Relaxed structures: SrNi2Ge2

Films of SrNi2Ge2 with (100) faces were cut to different thicknesses. Each has the bulk's composition, and bare surfaces. Indices refer to the conventional cell of the ordered crystal (I4/mmm). The in-plane lattice was held at the bulk's, and all atoms relaxed.

The (100) surface of SrNi2Ge2 (I4/mmm), 4.1 Å film, relaxed in PBEsol (VASP):
10
Lattice="10.1628 0 0 0 4.1318 0 0 0 15.0659" pbc="T T F"
Ge 1.393 2.066 6.341
Ge 8.77 2.066 6.341
Sr 5.081 2.066 6.522
Ni 2.317 0 6.85
Ni 7.846 0 6.85
Ni 2.764 2.066 8.216
Ni 7.399 2.066 8.216
Sr 0 0 8.544
Ge 3.689 0 8.725
Ge 6.474 0 8.725

The (100) surface of SrNi2Ge2 (I4/mmm), 6.2 Å film, relaxed in PBEsol (VASP):
15
Lattice="10.1628 0 0 0 4.1318 0 0 0 17.1318" pbc="T T F"
Sr 5.081 2.066 6.344
Ge 1.507 2.066 6.449
Ge 8.656 2.066 6.449
Ni 2.417 0 6.831
Ni 7.746 0 6.831
Sr 0 0 8.566
Ge 3.843 0 8.566
Ge 6.32 0 8.566
Ni 2.645 2.066 8.566
Ni 7.518 2.066 8.566
Ni 2.417 0 10.301
Ni 7.746 0 10.301
Ge 1.507 2.066 10.683
Ge 8.656 2.066 10.683
Sr 5.081 2.066 10.788

The (100) surface of SrNi2Ge2 (I4/mmm), 8.3 Å film, relaxed in PBEsol (VASP):
20
Lattice="10.1628 0 0 0 4.1318 0 0 0 19.1977" pbc="T T F"
Ge 1.753 2.066 6.342
Ge 8.41 2.066 6.342
Sr 5.081 2.066 6.391
Ni 2.617 0 6.815
Ni 7.545 0 6.815
Sr 0 0 8.212
Ni 2.644 2.066 8.535
Ni 7.519 2.066 8.535
Ge 3.79 0 8.767
Ge 6.372 0 8.767
Ge 1.291 2.066 10.431
Ge 8.872 2.066 10.431
Ni 2.438 0 10.663
Ni 7.725 0 10.663
Sr 5.081 2.066 10.985
Ni 2.464 2.066 12.383
Ni 7.699 2.066 12.383
Sr 0 0 12.807
Ge 3.328 0 12.855
Ge 6.835 0 12.855
